In2Ga2Al3N7 (Cm)

This crystal was derived from In4Al3Sb7 (Imm2; itself made from InSb by substitution) by replacing Sb by N, then replacing 50% of the In by Ga in an ordered pattern.

How was it computed?
The geometry is from r2SCAN (VASP, 520 eV cutoff) under symmetry constraints. Single-point runs followed with the hybrid HSE06 (VASP). Values from PBEsol (VASP) follow a separate relaxation.

Computing times, on virtual CPUs of a shared Intel Xeon server
Method | k-points | One run
r2SCAN (VASP) | 8×8×8 | 3.3 min on 12 CPUs
PBEsol (VASP) | 8×8×8 | 3.2 min on 6 CPUs
HSE06 (VASP) | 5×5×5 | 63 min on 16 CPUs
One run is the wall time to compute the 14-atom cell from scratch, at fixed geometry with those k-points, plus any analysis of its bands, orbitals and charges, which differs between methods.

Where are the atoms?
The crystal is monoclinic (Cm). Its primitive cell in extended XYZ format, in Å:
14
Lattice="-3.2239 0 0 0 -0.0003 -4.5825 1.612 -11.3863 -2.2919" pbc="T T T"
Al 0 -6.483 -4.566
Al 0 -0.016 -4.583
Al -1.612 -4.975 -2.29
Ga -1.612 -8.032 -2.288
Ga -1.612 -1.613 -2.282
In 0 -9.765 -4.573
In 0 -3.277 -4.564
N -1.612 -6.456 -5.641
N 0 -7.967 -3.412
N -1.612 -9.757 -5.964
N -1.612 -0.127 -1.011
N 0 -1.47 -3.387
N -1.612 -3.334 -1.373
N 0 -5.048 -3.332

What does the calculation predict?
Method | Band gap (eV) | Formation energy (eV/atom) | Volume per atom (Å³) | Harmonic-mean electron mass (m_e)
r2SCAN | 1.85 | −0.902 | 12.02 | 0.209
HSE06 | 2.60 | n/a | n/a | n/a
PBEsol | 1.40 | −0.793 | 11.99 | 0.184

In r2SCAN the gap is nearly direct; the valence edge is mainly N p.

What is known of its stability?
At 0 K, the machine-learned potential PET-OMAD-S finds no imaginary vibration in a supercell of 56 atoms. Its r2SCAN energy of mixing from In4Al3N7 and Ga4Al3N7 in the Imm2 structure is +12 meV/atom.